Computed properties of YPt3B2 (P6/mmm)

YPt3B2 was derived from URu3B2 (P6/mmm) by replacing U by Y, then replacing Ru by Pt.

How was it computed?
We optimised the atoms and lattice with plane-wave r2SCAN in our DFT code, keeping the symmetry. We then ran RPA@r2SCAN (VASP) on the result. For comparison we relaxed it with the hybrid HSE06 (our DFT code) and PBEsol (our DFT code).

Computing times, on virtual CPUs of a shared Intel Xeon server
Method | k-points | One run
r2SCAN (our DFT code) | 9×9×13 | 65 s on 1 CPU
r2SCAN (VASP) | 9×9×13 | not given
PBEsol (our DFT code) | 9×9×13 | 34 s on 1 CPU
r2SCAN+SOC (our DFT code) | 9×9×13 | 96 s on 1 CPU
HSE06 (our DFT code) | 7×7×11 | 44 s on 6 CPUs
HSE12s (our DFT code) | 7×7×11 | 46 s on 6 CPUs
RPA@r2SCAN (VASP) | n/a | not given
One run is the wall time to compute the 6-atom cell from scratch, at fixed geometry with those k-points, plus any analysis of its bands, orbitals and charges, which differs between methods. The RPA's time for a cell covers about twenty starts of its program, on the primitive cell and several k-meshes, which count as one run.

A machine-learned potential finds that this structure, once disturbed, distorts and gains at least 71 meV per atom. The RPA's numerical error is about 5 meV per atom in a crystal with a clear gap and 15 in one without, or at times three times that, so it doesn't resolve smaller differences. HSE06 tends to make a metal's bands too wide and its moments too large, so a GGA is often nearer to measurement. The density of states is a broadened average over interpolated bands, and can be 20% or more from the value at the Fermi level itself.

Where are the atoms?
{"space_group": "P6/mmm (No. 191)", "abc_angstrom": [5.407, 5.407, 3.335], "angles": [90, 90, 120], "sites": [["B", "2c", 0.3333, 0.6667, 0], ["Pt", "3g", 0, 0.5, 0.5], ["Y", "1a", 0, 0, 0]]}

What does the calculation predict?
Property | Method and value
Formation energy (eV/atom) | r2SCAN gives −0.622, HSE06 gives −0.693, PBEsol gives −0.605, RPA@r2SCAN gives −0.576
Volume per atom (Å³) | r2SCAN gives 14.07, HSE06 gives 13.97, PBEsol gives 13.82
Bulk modulus (GPa) | PBEsol gives 229
Density of states at E_F (states/eV per atom) | r2SCAN gives 0.56, HSE06 gives 0.41, PBEsol gives 0.59
Shear modulus (GPa) | PBEsol gives 98
Debye temperature from elasticity (K) | PBEsol gives 368

It has no band gap in r2SCAN, and the states at the Fermi level are mainly Pt d and Y d. It has none in HSE06 or HSE12s either.

What is known of its stability?
At 0 K, PBEsol finds it unstable, with imaginary vibration at the zone centre (down to 74i cm⁻¹).